Relaxed structures: LiCo2O4

In LiCo2O4, one Li atom in 4 was replaced by Na or Cu. All runs used one cell of 28 atoms, in which the atoms and the lattice relaxed.

LiCo2O4 (Imma), spin-polarized, relaxed in PBEsol:
{"group": "Imma", "cell": {"a": 5.555, "b": 5.659, "c": 7.99}, "sites": [["Co", "4a", 0, 0, 0], ["Co", "4e", 0, 0.25, 0.3639], ["Li", "4d", 0.25, 0.25, 0.75], ["O", "8h", 0, 0.0025, 0.2292], ["O", "8i", 0.2266, 0.25, 0.0001]]}

Na substituting for Li in LiCo2O4 (Imma), 1 in 4, spin-polarized, relaxed in PBEsol:
28
Lattice="0 5.5838 -0.0549 5.7047 0 0 0 0.0783 -8.0784" pbc="T T T"
O 1.342 4.166 -7.901
O 4.362 4.166 -7.901
Co 0 1.446 -7.169
O 0 2.947 -6.051
O 2.852 2.944 -6.072
Co 1.418 4.205 -6.071
Co 4.287 4.205 -6.071
O 0 5.493 -6.108
O 2.852 5.449 -5.997
Co 2.852 1.435 -4.943
O 1.429 4.213 -4.242
O 4.275 4.213 -4.242
Li 0 2.831 -4.067
Li 0 0.039 -4.039
O 1.429 1.449 -3.892
O 4.275 1.449 -3.892
Co 2.852 4.227 -3.19
O 2.852 0.213 -2.136
Co 1.418 1.457 -2.063
Co 4.287 1.457 -2.063
O 0 2.716 -2.083
O 2.852 2.718 -2.062
O 0 0.169 -2.025
Co 0 4.215 -0.963
O 1.342 1.497 -0.233
O 4.363 1.497 -0.233
Na 2.852 0.001 0
Li 2.852 2.792 -0.028

Cu substituting for Li in LiCo2O4 (Imma), 1 in 4, spin-polarized, relaxed in PBEsol:
28
Lattice="0 5.5785 -0.0077 5.6334 0 0 0 0.011 -8.062" pbc="T T T"
O 1.435 4.232 -7.902
O 4.199 4.232 -7.902
Co 0 1.402 -7.127
O 0 2.93 -6.067
O 2.817 2.922 -6.041
Co 1.402 4.183 -6.019
Co 4.231 4.183 -6.019
O 0 5.454 -6.047
O 2.817 5.464 -6.025
Co 2.817 1.418 -4.927
O 1.408 4.181 -4.203
O 4.225 4.181 -4.203
Li 0 0.006 -4.031
Li 0 2.795 -4.035
O 1.408 1.408 -3.869
O 4.225 1.408 -3.869
Co 2.817 4.171 -3.14
O 0 0.134 -2.023
O 2.817 0.126 -2.044
Co 1.402 1.406 -2.049
Co 4.231 1.406 -2.049
O 0 2.66 -2.002
O 2.817 2.667 -2.028
Co 0 4.187 -0.944
O 1.435 1.358 -0.168
O 4.198 1.358 -0.168
Cu 2.817 0 0
Li 2.817 2.789 -0.004
